Cubic LiCaSn2 from first principles

This crystal was modelled from LiMgIn2 (F-43m; itself made from LiIn by substitution) by replacing Mg by Ca, then replacing In by Sn.

Structure relaxed by PBEsol in the program GPAW. Relaxed separately: the machine-learned potential MACE-MPA-0 and PW91 (VASP).

Computing times, on virtual CPUs of a shared server
Method | k-points | One run
PBEsol (GPAW) | 9×9×9 | 46 s on 2 CPUs
PW91 (VASP) | 9×9×9 | not given
r2SCAN (VASP) | 9×9×9 | not given
MACE-MPA-0 | n/a | under 1 s on 1 CPU
One run is the wall time to compute the 4-atom cell from scratch, at fixed geometry with those k-points, plus any analysis of its bands, orbitals and charges, which differs between methods.

A machine-learned potential finds that this structure, once disturbed, distorts and gains at least 171 meV per atom. The density of states is a broadened average over interpolated bands, and can be 20% or more from the value at the Fermi level itself. The Fermi velocity is from interpolated bands, which at times puts it 10 to 20% too low.

Formation energy (eV/atom): PBEsol gives −0.319, MACE-MPA-0 gives −0.272, PW91 gives −0.293
Volume per atom (Å³): PBEsol gives 25.35, MACE-MPA-0 gives 27.00, PW91 gives 26.59
Density of states at E_F (states/eV per atom): PBEsol gives 0.46, PW91 gives 0.47
Highest phonon at Γ (cm⁻¹): PBEsol gives 237, MACE-MPA-0 gives 198
Mean Fermi velocity (10⁵ m/s): PBEsol gives 5.6, PW91 gives 5.6

It has no band gap in PBEsol.

At 0 K, PBEsol finds no imaginary vibration at the zone centre, though local-orbital RPBE in the program SIESTA finds almost no stiffness against one strain.

data_LiCaSn2
_symmetry_space_group_name_H-M 'F-43m'
_symmetry_Int_Tables_number 216
_cell_length_a 7.403
_cell_length_b 7.403
_cell_length_c 7.403
_cell_angle_alpha 90
_cell_angle_beta 90
_cell_angle_gamma 90
loop_
_atom_site_label
_atom_site_fract_x
_atom_site_fract_y
_atom_site_fract_z
Li1 0 0 0.5
Ca1 0.25 0.25 0.75
Sn1 0 0 0
Sn2 0.25 0.25 0.25